Relaxed structures: Li5TaO5

A uniaxial stress strained Li5TaO5 along [100]. Positive strain is tensile. Indices refer to the conventional cell of the ordered crystal (C2/m). The atoms and the rest of the lattice relaxed, so that the only stress is the imposed one.

Li5TaO5 (C2/m), -0.75% uniaxial strain along [100], relaxed in PBE (ABINIT):
{"group": "C2/m", "cell": {"a": 9.746, "b": 4.027, "c": 5.844, "beta": 108.54}, "sites": [["Li", "2c", 0, 0, 0.5], ["Li", "4i", 0.1915, 0.5, 0.8621], ["Li", "4i", 0.2141, 0.5, 0.3462], ["O", "2b", 0, 0.5, 0], ["O", "4i", 0.1455, 0, 0.8261], ["O", "4i", 0.1568, 0, 0.3167], ["Ta", "2a", 0, 0, 0]]}

Li5TaO5 (C2/m), +0.75% uniaxial strain along [100], relaxed in PBE (ABINIT):
{"group": "C2/m", "cell": {"a": 9.894, "b": 4.011, "c": 5.846, "beta": 108.82}, "sites": [["Li", "2c", 0, 0, 0.5], ["Li", "4i", 0.1932, 0.5, 0.862], ["Li", "4i", 0.2159, 0.5, 0.3464], ["O", "2b", 0, 0.5, 0], ["O", "4i", 0.144, 0, 0.826], ["O", "4i", 0.1563, 0, 0.3164], ["Ta", "2a", 0, 0, 0]]}

Li5TaO5 (C2/m), +1.5% uniaxial strain along [100], relaxed in PBE (ABINIT):
{"group": "C2/m", "cell": {"a": 9.967, "b": 4.004, "c": 5.848, "beta": 108.98}, "sites": [["Li", "2c", 0, 0, 0.5], ["Li", "4i", 0.194, 0.5, 0.8619], ["Li", "4i", 0.2168, 0.5, 0.3465], ["O", "2b", 0, 0.5, 0], ["O", "4i", 0.1432, 0, 0.826], ["O", "4i", 0.1561, 0, 0.3162], ["Ta", "2a", 0, 0, 0]]}

Li5TaO5 (C2/m), +1.5% uniaxial strain along [100], other dimensions held, relaxed in PBE (ABINIT):
{"group": "C2/m", "cell": {"a": 9.967, "b": 4.019, "c": 5.854, "beta": 108.94}, "sites": [["Li", "2c", 0, 0, 0.5], ["Li", "4i", 0.1938, 0.5, 0.8624], ["Li", "4i", 0.2167, 0.5, 0.3464], ["O", "2b", 0, 0.5, 0], ["O", "4i", 0.1432, 0, 0.8261], ["O", "4i", 0.156, 0, 0.3158], ["Ta", "2a", 0, 0, 0]]}
